Relaxed structures: FePd9Zn2

In FePd9Zn2, every Pd atom was replaced by Co, Cu, Ag or Au. Each began in the structure of FePd9Zn2, and the atoms and the lattice relaxed within its symmetry.

FePd9Zn2 (P4/mmm), spin-polarized, relaxed in PBEsol (GPAW):
{"group": "P4/mmm", "cell": {"a": 3.844, "c": 11.502}, "sites": [["Fe", "1a", 0, 0, 0], ["Pd", "1c", 0.5, 0.5, 0], ["Pd", "2e", 0, 0.5, 0.5], ["Pd", "2h", 0.5, 0.5, 0.3312], ["Pd", "4i", 0, 0.5, 0.1636], ["Zn", "2g", 0, 0, 0.3345]]}

FeAg9Zn2 (P4/mmm), held on the lattice of FePd9Zn2, spin-polarized, relaxed in PBEsol (GPAW):
{"group": "P4/mmm", "cell": {"a": 3.844, "c": 11.501}, "sites": [["Ag", "1c", 0.5, 0.5, 0], ["Ag", "2e", 0, 0.5, 0.5], ["Ag", "2h", 0.5, 0.5, 0.3326], ["Ag", "4i", 0, 0.5, 0.1657], ["Fe", "1a", 0, 0, 0], ["Zn", "2g", 0, 0, 0.3327]]}
